RbBiIn2Cl6 (R3)

This crystal was built from RbScIn2Cl6 (R3) by replacing Sc by Bi.

The geometry is from PBEsol (our DFT code, 420 eV cutoff) under symmetry constraints. Values from the hybrid HSE06 (our DFT code) and the machine-learned potential SevenNet-l3i5 follow a separate relaxation.

Computing times, on virtual CPUs of a shared AMD EPYC server
Method | k-points | One run
PBEsol (our DFT code) | 4×4×4 | 41 s on 1 CPU
mBEEF (VASP) | 4×4×4 | not given
r2SCAN (GPAW) | 4×4×4 | not given
DD-r2SCANH (VASP) | 2×2×2 | not given
HSE06 (our DFT code) | 2×2×2 | 55 s on 1 CPU
SevenNet-l3i5 | n/a | under 1 s on 1 CPU
One run is the wall time to compute the 10-atom cell from scratch, at fixed geometry with those k-points, plus any analysis of its bands, orbitals and charges, which differs between methods. One run of DD-r2SCANH (VASP) leaves out the run for its permittivity. Semilocal runs correct the energies, forces and stresses of HSE06 (our DFT code) for a coarse k-mesh, and a single run's time leaves them out.

Spin-orbit coupling is left out of the properties listed below, though the crystal holds Bi. The HSE06 k-mesh is coarse, which can put its gap about 0.05 eV off.

data_RbBiIn2Cl6
_symmetry_space_group_name_H-M 'R3'
_symmetry_Int_Tables_number 146
_cell_length_a 7.797
_cell_length_b 7.797
_cell_length_c 19.717
_cell_angle_alpha 90
_cell_angle_beta 90
_cell_angle_gamma 120
loop_
_atom_site_label
_atom_site_fract_x
_atom_site_fract_y
_atom_site_fract_z
Cl1 0.0146 0.3915 0.2292
Cl2 0.0664 0.6646 0.0692
Bi1 0 0 0.492
Rb1 0 0 0.0042
In1 0 0 0.287
In2 0 0 0.7972

Rb has 6 Cl at 3.18 to 3.30 Å; In has 6 Cl at 3.08 to 3.21 Å; Bi has 6 Cl at 2.72 Å.

At 0 K, PBEsol finds no imaginary vibration at the zone centre.

Property | PBEsol | HSE06 | SevenNet-l3i5
Band gap (eV) | 2.64 | 3.86 | n/a
Formation energy (eV/atom) | −1.142 | −1.195 | −1.178
Volume per atom (Å³) | 34.60 | 36.89 | 37.45
Mean static permittivity | 14.2 | n/a | n/a
Bulk modulus (GPa) | 14 | 12 | 14
Harmonic-mean electron mass (m_e) | 1.855 | 1.332 | n/a

In PBEsol the gap is indirect; the valence edge is mainly In s and Cl p. Local-orbital WC in the program SIESTA has no result, as its relaxation didn't settle in 14 steps. Local-orbital LDA in the program CP2K has no result, as its relaxation didn't settle in 14 steps.